Relaxed structures: InGa5P6

One point defect at a time was put into InGa5P6: Ga vacancy (site 1 of 3); In-on-Ga antisite (site 1 of 3); In-on-Ga antisite (site 2 of 3). The perfect cell has 24 atoms. Its lattice was held, and the atoms relaxed.

InGa5P6 (P2), relaxed in r2SCAN (VASP):
{"group": "P2", "cell": {"a": 5.524, "b": 5.525, "c": 8.733, "beta": 108.44}, "sites": [["Ga", "1a", 0, 0.5, 0], ["Ga", "2e", 0.168, 0.9998, 0.3356], ["Ga", "2e", 0.3303, 0.4999, 0.661], ["In", "1c", 0.5, 0.0004, 0], ["P", "1b", 0, 0.7548, 0.5], ["P", "1d", 0.5, 0.2454, 0.5], ["P", "2e", 0.1506, 0.2626, 0.8242], ["P", "2e", 0.3267, 0.7374, 0.1757]]}

InGa5P6 (P2), relaxed in PBEsol (VASP):
{"group": "P2", "cell": {"a": 5.509, "b": 5.509, "c": 8.709, "beta": 108.44}, "sites": [["Ga", "1a", 0, 0.5, 0], ["Ga", "2e", 0.1674, 0, 0.3353], ["Ga", "2e", 0.3306, 0.5, 0.6607], ["In", "1c", 0.5, 0, 0], ["P", "1b", 0, 0.7548, 0.5], ["P", "1d", 0.5, 0.2448, 0.5], ["P", "2e", 0.1511, 0.2628, 0.8243], ["P", "2e", 0.3266, 0.7373, 0.1757]]}

InGa5P6 (P2), relaxed in SOGGA (VASP):
{"group": "P2", "cell": {"a": 5.489, "b": 5.49, "c": 8.678, "beta": 108.44}, "sites": [["Ga", "1a", 0, 0.5, 0], ["Ga", "2e", 0.1675, 0, 0.3353], ["Ga", "2e", 0.3304, 0.5, 0.6605], ["In", "1c", 0.5, 0.0001, 0], ["P", "1b", 0, 0.755, 0.5], ["P", "1d", 0.5, 0.2448, 0.5], ["P", "2e", 0.1508, 0.263, 0.8241], ["P", "2e", 0.3266, 0.7371, 0.1759]]}

A neutral Ga vacancy (site 1 of 3) in InGa5P6 (P2), 24-atom cell, relaxed in r2SCAN (VASP):
23
Lattice="5.5244 0 5.5247 -5.5244 0 5.5247 2.7622 -8.2846 0" pbc="T T T"
P 1.431 -4.231 1.356
Ga 2.75 -2.845 2.749
Ga 2.787 -8.256 2.767
Ga 0.002 -5.496 2.76
P 1.431 -6.841 4.097
P 1.328 -1.463 4.084
P -1.418 -4.211 4.154
P 4.149 -4.131 4.189
In 5.594 -8.251 5.494
Ga 2.761 -5.506 5.529
Ga -0.05 -2.818 5.502
Ga 5.579 -2.825 5.549
In -0.074 -8.23 5.558
P 1.377 -4.123 6.873
P 4.094 -6.85 6.958
P -1.495 -6.735 6.992
P -1.354 -1.459 6.961
P 4.239 -1.455 6.982
Ga 2.737 -8.27 8.28
Ga -0.004 -5.449 8.288
Ga 2.777 -2.82 8.299
P 1.478 -6.759 9.573
P 1.313 -1.452 9.597

A neutral Ga vacancy (site 1 of 3) in InGa5P6 (P2), 24-atom cell, relaxed in PBEsol (VASP):
23
Lattice="5.509 0 5.5089 -5.509 0 5.5089 2.7545 -8.2615 0" pbc="T T T"
P 1.49 -4.273 1.311
Ga 2.778 -8.219 2.742
Ga 0.005 -5.456 2.749
Ga 2.742 -2.846 2.733
P 1.417 -6.821 4.086
P 1.321 -1.458 4.059
P -1.464 -4.245 4.185
P 4.145 -4.127 4.174
In 5.597 -8.233 5.465
Ga 2.753 -5.493 5.513
Ga -0.069 -2.808 5.482
Ga 5.587 -2.838 5.536
In -0.097 -8.188 5.556
P 4.093 -6.834 6.937
P -1.565 -6.653 6.918
P 1.362 -4.116 6.856
P 4.237 -1.471 6.962
P -1.357 -1.436 6.95
Ga 2.726 -8.229 8.278
Ga -0.007 -5.472 8.263
Ga 2.772 -2.827 8.282
P 1.537 -6.68 9.606
P 1.314 -1.45 9.57

A neutral Ga vacancy (site 1 of 3) in InGa5P6 (P2), 24-atom cell, relaxed in SOGGA (VASP):
23
Lattice="5.4894 0 5.4905 -5.4894 0 5.4905 2.7447 -8.2321 0" pbc="T T T"
P 1.509 -4.282 1.294
Ga 2.769 -8.186 2.73
Ga 0.007 -5.429 2.739
Ga 2.732 -2.841 2.723
P 1.315 -1.454 4.042
P 1.409 -6.796 4.074
P -1.474 -4.246 4.182
P 4.133 -4.114 4.162
In 5.587 -8.205 5.442
In -0.109 -8.149 5.544
Ga 2.743 -5.474 5.496
Ga -0.079 -2.796 5.461
Ga 5.578 -2.837 5.521
P 1.352 -4.1 6.831
P 4.084 -6.811 6.913
P -1.586 -6.602 6.882
P 4.229 -1.473 6.94
P -1.358 -1.425 6.93
Ga -0.008 -5.459 8.235
Ga 2.715 -8.195 8.253
Ga 2.763 -2.821 8.255
P 1.309 -1.446 9.537
P 1.551 -6.636 9.586

A neutral In-on-Ga antisite (site 1 of 3) in InGa5P6 (P2), 24-atom cell, relaxed in r2SCAN (VASP):
24
Lattice="5.5244 0 5.5247 -5.5244 0 5.5247 2.7622 -8.2846 0" pbc="T T T"
P 1.317 -4.059 1.417
Ga 0 -5.465 2.762
Ga 2.763 -2.789 2.789
Ga 0 -0.025 2.799
P 1.441 -6.823 4.074
P -1.325 -4.069 4.099
P 1.323 -1.456 4.108
P 4.145 -4.142 4.174
In 5.5 -8.263 5.528
In -2.762 -5.52 5.526
Ga 2.761 -5.503 5.526
Ga 0.024 -2.793 5.524
Ga 5.497 -2.747 5.525
In -2.736 -0.026 5.52
P 1.383 -4.151 6.883
P 4.076 -6.814 6.982
P -1.306 -1.495 6.959
P 4.189 -1.415 6.965
P -1.374 -6.918 7.054
Ga 0.003 -0.032 8.248
Ga 0.002 -5.478 8.289
Ga 2.76 -2.783 8.26
P 1.386 -6.911 9.512
P 1.318 -1.454 9.594

A neutral In-on-Ga antisite (site 1 of 3) in InGa5P6 (P2), 24-atom cell, relaxed in PBEsol (VASP):
24
Lattice="5.509 0 5.5089 -5.509 0 5.5089 2.7545 -8.2615 0" pbc="T T T"
P 1.314 -4.047 1.413
Ga -0.002 -5.448 2.754
Ga 2.756 -2.781 2.783
Ga -0.003 -0.026 2.792
P 1.436 -6.803 4.061
P -1.323 -4.057 4.088
P 1.32 -1.452 4.096
P 4.134 -4.13 4.164
In 5.484 -8.237 5.513
In -2.754 -5.508 5.511
Ga 2.753 -5.49 5.509
Ga 0.026 -2.785 5.508
Ga 5.484 -2.738 5.509
In -2.728 -0.027 5.504
P 1.381 -4.14 6.863
P -1.303 -1.492 6.939
P 4.177 -1.41 6.944
P -1.37 -6.901 7.034
P 4.064 -6.795 6.964
Ga 2.753 -2.776 8.235
Ga 0.004 -0.033 8.225
Ga 0 -5.458 8.264
P 1.381 -6.891 9.483
P 1.315 -1.45 9.565

A neutral In-on-Ga antisite (site 1 of 3) in InGa5P6 (P2), 24-atom cell, relaxed in SOGGA (VASP):
24
Lattice="5.4894 0 5.4905 -5.4894 0 5.4905 2.7447 -8.2321 0" pbc="T T T"
P 1.309 -4.032 1.408
Ga -0.002 -5.429 2.745
Ga 2.746 -2.772 2.773
Ga -0.003 -0.026 2.783
P 1.431 -6.778 4.047
P -1.318 -4.042 4.074
P 1.315 -1.448 4.082
P 4.119 -4.116 4.15
In 5.464 -8.207 5.495
In -2.744 -5.488 5.492
Ga 2.744 -5.47 5.491
Ga 0.025 -2.776 5.49
Ga 5.464 -2.727 5.49
In -2.718 -0.027 5.486
P 1.376 -4.126 6.839
P 4.048 -6.769 6.942
P -1.298 -1.489 6.917
P 4.163 -1.405 6.922
P -1.364 -6.876 7.013
Ga 0 -5.436 8.237
Ga 2.743 -2.767 8.207
Ga 0.004 -0.034 8.197
P 1.376 -6.867 9.448
P 1.31 -1.446 9.533

A neutral In-on-Ga antisite (site 2 of 3) in InGa5P6 (P2), 24-atom cell, relaxed in r2SCAN (VASP):
24
Lattice="5.5244 0 5.5247 -5.5244 0 5.5247 2.7622 -8.2846 0" pbc="T T T"
P 1.319 -4.221 1.285
Ga 2.726 -8.252 2.759
Ga -0.027 -5.461 2.766
In 2.762 -2.812 2.766
P 1.425 -6.79 4.063
P 1.245 -1.365 4.136
P 4.214 -4.231 4.235
P -1.386 -4.129 4.176
In -0.005 -8.26 5.5
In 5.528 -8.258 5.549
Ga -2.761 -5.531 5.494
Ga 0.001 -2.772 5.526
Ga 5.525 -2.789 5.526
Ga 2.763 -5.53 5.551
P 1.383 -4.141 6.878
P -1.253 -1.378 6.908
P -1.447 -6.827 6.972
P 4.083 -6.829 7.007
P 4.205 -1.459 6.973
Ga 0.028 -5.505 8.283
Ga 2.762 -2.809 8.287
Ga 0.034 -0.013 8.289
P 1.462 -6.867 9.581
P 1.323 -1.471 9.606

A neutral In-on-Ga antisite (site 2 of 3) in InGa5P6 (P2), 24-atom cell, relaxed in PBEsol (VASP):
24
Lattice="5.509 0 5.5089 -5.509 0 5.5089 2.7545 -8.2615 0" pbc="T T T"
P 1.315 -4.208 1.279
Ga 2.718 -8.229 2.75
Ga -0.028 -5.443 2.758
In 2.753 -2.806 2.758
P 1.42 -6.77 4.051
P 1.242 -1.36 4.122
P 4.202 -4.22 4.224
P -1.383 -4.118 4.165
In -0.005 -8.237 5.485
In 5.513 -8.235 5.532
Ga -2.753 -5.517 5.481
Ga 2.754 -5.517 5.536
Ga 0.001 -2.765 5.508
Ga 5.509 -2.776 5.509
P 1.378 -4.129 6.858
P -1.251 -1.374 6.889
P -1.442 -6.808 6.954
P 4.072 -6.81 6.988
P 4.193 -1.454 6.953
Ga 0.028 -5.488 8.26
Ga 2.756 -2.804 8.262
Ga 0.035 -0.014 8.267
P 1.458 -6.848 9.554
P 1.322 -1.467 9.578

A neutral In-on-Ga antisite (site 2 of 3) in InGa5P6 (P2), 24-atom cell, relaxed in SOGGA (VASP):
24
Lattice="5.4894 0 5.4905 -5.4894 0 5.4905 2.7447 -8.2321 0" pbc="T T T"
P 1.309 -4.195 1.274
Ga 2.708 -8.2 2.741
Ga -0.028 -5.422 2.749
In 2.744 -2.797 2.749
P 1.415 -6.744 4.035
P 1.236 -1.355 4.109
P 4.189 -4.207 4.211
P -1.378 -4.103 4.152
In -0.005 -8.206 5.465
In 5.494 -8.205 5.515
Ga -2.742 -5.498 5.462
Ga 2.744 -5.497 5.517
Ga 0.001 -2.756 5.491
Ga 5.49 -2.765 5.491
P 1.373 -4.115 6.834
P -1.437 -6.783 6.932
P 4.179 -1.451 6.932
P -1.246 -1.369 6.866
P 4.056 -6.784 6.966
Ga 0.029 -5.469 8.231
Ga 2.746 -2.795 8.235
Ga 0.035 -0.014 8.24
P 1.454 -6.823 9.52
P 1.317 -1.463 9.544
